Relaxed structures: MoN

One point defect at a time was put into MoN: N vacancy (site 1 of 2); Mo vacancy (site 2 of 2). The perfect cell has 32 atoms. Its lattice was held, and the atoms relaxed.

A neutral N vacancy (site 1 of 2) in MoN (P63mc), 32-atom cell, relaxed in PBEsol:
31
Lattice="0 4.9227 2.8421 0 -4.9227 2.8421 11.24 0 0" pbc="T T T"
N 1.398 -0.835 1.42
N 7.005 -0.811 1.409
N 4.198 0.813 1.423
N 9.825 0.818 1.424
Mo 2.747 2.372 1.428
Mo 5.585 -2.414 1.485
Mo 11.185 -2.408 1.485
Mo 8.388 2.407 1.486
Mo 2.726 -4.915 2.842
Mo 5.579 -4.858 2.842
Mo 8.375 -4.889 2.842
N 1.373 -3.293 2.842
N 6.968 -3.26 2.842
N 4.094 -1.643 2.842
N 9.685 -1.636 2.842
Mo 5.562 -0.094 2.842
Mo 11.193 -0.101 2.842
Mo 2.77 0.09 2.842
Mo 8.378 0.104 2.842
N 1.275 1.649 2.842
N 6.885 1.648 2.842
N 9.79 3.285 2.842
Mo 11.164 4.901 2.842
Mo 5.585 -2.414 4.2
Mo 11.185 -2.408 4.199
Mo 8.388 2.407 4.198
N 1.398 -0.835 4.264
N 7.005 -0.811 4.275
N 4.198 0.813 4.261
N 9.825 0.818 4.26
Mo 2.747 2.372 4.257
